Relaxed structures: Mg6Ir2Ag

Films of Mg6Ir2Ag with (11-20) faces were cut to different thicknesses. Each has the bulk's composition, and bare surfaces. Indices refer to the conventional cell of the ordered crystal (P-3m1). The in-plane lattice was held at the bulk's, and all atoms relaxed.

The (11-20) surface of Mg6Ir2Ag (P-3m1), 4.5 Å film, relaxed in r2SCAN:
18
Lattice="8.4921 0 0 0 7.8948 0 0 0 15.2735" pbc="T T F"
Mg 5.933 3.186 6.043
Mg 2.559 4.709 6.043
Ag 0 3.947 6.39
Mg 0.647 1.28 6.495
Mg 3.629 1.255 6.548
Mg 4.863 6.64 6.548
Mg 7.845 6.615 6.495
Ir 6.35 0.93 7.291
Ir 2.142 6.965 7.291
Ir 2.142 3.018 7.983
Ir 6.35 4.877 7.983
Mg 4.863 2.692 8.725
Mg 3.629 5.202 8.725
Mg 7.845 2.667 8.778
Mg 0.647 5.227 8.778
Ag 0 0 8.883
Mg 2.559 0.761 9.23
Mg 5.933 7.134 9.23

The (11-20) surface of Mg6Ir2Ag (P-3m1), 4.5 Å film, relaxed in PBEsol:
18
Lattice="8.4716 0 0 0 7.8753 0 0 0 15.2735" pbc="T T F"
Mg 5.917 3.193 6.036
Mg 2.555 4.682 6.036
Ag 0 3.938 6.428
Mg 0.643 1.284 6.479
Mg 3.622 1.255 6.55
Mg 4.85 6.62 6.55
Mg 7.828 6.592 6.479
Ir 6.342 0.929 7.28
Ir 2.13 6.946 7.28
Ir 2.13 3.008 7.994
Ir 6.342 4.867 7.994
Mg 4.85 2.683 8.724
Mg 3.622 5.192 8.724
Ag 0 0 8.846
Mg 7.828 2.654 8.794
Mg 0.643 5.221 8.794
Mg 2.555 0.744 9.238
Mg 5.917 7.131 9.238

The (11-20) surface of Mg6Ir2Ag (P-3m1), 6.8 Å film, relaxed in r2SCAN:
27
Lattice="8.4921 0 0 0 7.8948 0 0 0 17.547" pbc="T T F"
Mg 3.742 1.284 6.255
Mg 4.751 6.611 6.255
Mg 5.868 3.701 6.375
Mg 2.624 4.194 6.375
Mg 0.725 1.299 6.459
Mg 7.767 6.596 6.459
Ir 6.392 1.125 6.717
Ag 0 3.947 6.699
Ir 2.1 6.77 6.717
Ag 0 0 8.773
Mg 2.66 0.253 8.773
Mg 4.747 2.531 8.773
Mg 7.555 2.51 8.773
Ir 2.016 2.825 8.773
Ir 6.476 5.07 8.773
Mg 0.937 5.385 8.773
Mg 3.745 5.363 8.773
Mg 5.832 7.642 8.773
Ir 6.392 1.125 10.83
Ag 0 3.947 10.848
Ir 2.1 6.77 10.83
Mg 0.725 1.299 11.088
Mg 7.767 6.596 11.088
Mg 5.868 3.701 11.172
Mg 2.624 4.194 11.172
Mg 3.742 1.284 11.292
Mg 4.751 6.611 11.292

The (11-20) surface of Mg6Ir2Ag (P-3m1), 6.8 Å film, relaxed in PBEsol:
27
Lattice="8.4716 0 0 0 7.8753 0 0 0 17.547" pbc="T T F"
Mg 3.729 1.282 6.243
Mg 4.742 6.593 6.243
Mg 5.859 3.68 6.362
Mg 2.613 4.195 6.362
Mg 0.714 1.3 6.453
Mg 7.757 6.575 6.453
Ir 6.378 1.105 6.731
Ag 0 3.938 6.735
Ir 2.094 6.77 6.731
Ag 0 0 8.773
Mg 2.659 0.289 8.773
Mg 4.742 2.526 8.773
Mg 7.54 2.487 8.773
Ir 2.002 2.849 8.773
Ir 6.47 5.027 8.773
Mg 3.73 5.35 8.773
Mg 0.932 5.388 8.773
Mg 5.813 7.587 8.773
Ir 6.378 1.105 10.816
Ag 0 3.938 10.812
Ir 2.094 6.77 10.816
Mg 0.714 1.3 11.094
Mg 7.757 6.575 11.094
Mg 5.859 3.68 11.185
Mg 2.613 4.195 11.185
Mg 3.729 1.282 11.304
Mg 4.742 6.593 11.304

The (11-20) surface of Mg6Ir2Ag (P-3m1), 9.1 Å film, relaxed in r2SCAN:
36
Lattice="8.4921 0 0 0 7.8948 0 0 0 19.8204" pbc="T T F"
Mg 5.891 3.654 6.194
Mg 2.601 4.241 6.194
Mg 3.624 1.24 6.342
Mg 4.869 6.655 6.342
Mg 0.668 1.298 6.434
Mg 7.824 6.597 6.434
Ag 0 3.947 6.704
Ir 6.348 1.119 6.794
Ir 2.144 6.776 6.794
Ir 2.021 2.748 8.511
Ir 6.471 5.147 8.511
Mg 4.702 2.567 8.576
Mg 3.79 5.328 8.576
Ag 0 0 8.767
Mg 7.567 2.549 8.83
Mg 0.925 5.346 8.83
Mg 2.64 0.101 8.967
Mg 5.852 7.794 8.967
Mg 5.852 3.846 10.854
Mg 2.64 4.048 10.854
Mg 0.925 1.398 10.99
Mg 7.567 6.497 10.99
Ag 0 3.947 11.053
Mg 3.79 1.381 11.244
Mg 4.702 6.514 11.244
Ir 6.471 1.2 11.309
Ir 2.021 6.695 11.309
Ir 2.144 2.829 13.026
Ir 6.348 5.066 13.026
Ag 0 0 13.116
Mg 7.824 2.65 13.387
Mg 0.668 5.245 13.387
Mg 4.869 2.708 13.479
Mg 3.624 5.187 13.479
Mg 2.601 0.294 13.626
Mg 5.891 7.601 13.626

The (11-20) surface of Mg6Ir2Ag (P-3m1), 9.1 Å film, relaxed in PBEsol:
36
Lattice="8.4716 0 0 0 7.8753 0 0 0 19.8204" pbc="T T F"
Mg 5.888 3.639 6.174
Mg 2.584 4.237 6.174
Mg 3.61 1.236 6.344
Mg 4.862 6.639 6.344
Mg 0.659 1.303 6.417
Mg 7.812 6.573 6.417
Ag 0 3.938 6.737
Ir 6.341 1.11 6.809
Ir 2.131 6.765 6.809
Ir 2.01 2.748 8.504
Ir 6.461 5.127 8.504
Mg 4.695 2.562 8.566
Mg 3.777 5.313 8.566
Ag 0 0 8.733
Mg 7.556 2.541 8.848
Mg 0.916 5.335 8.848
Mg 2.635 0.107 8.979
Mg 5.837 7.768 8.979
Mg 5.837 3.83 10.841
Mg 2.635 4.045 10.841
Mg 0.916 1.397 10.973
Mg 7.556 6.478 10.973
Ag 0 3.938 11.087
Ir 6.461 1.19 11.316
Mg 3.777 1.376 11.254
Mg 4.695 6.5 11.254
Ir 2.01 6.686 11.316
Ir 2.131 2.827 13.011
Ir 6.341 5.048 13.011
Ag 0 0 13.083
Mg 7.812 2.635 13.404
Mg 0.659 5.24 13.404
Mg 4.862 2.702 13.476
Mg 3.61 5.174 13.476
Mg 2.584 0.299 13.646
Mg 5.888 7.576 13.646
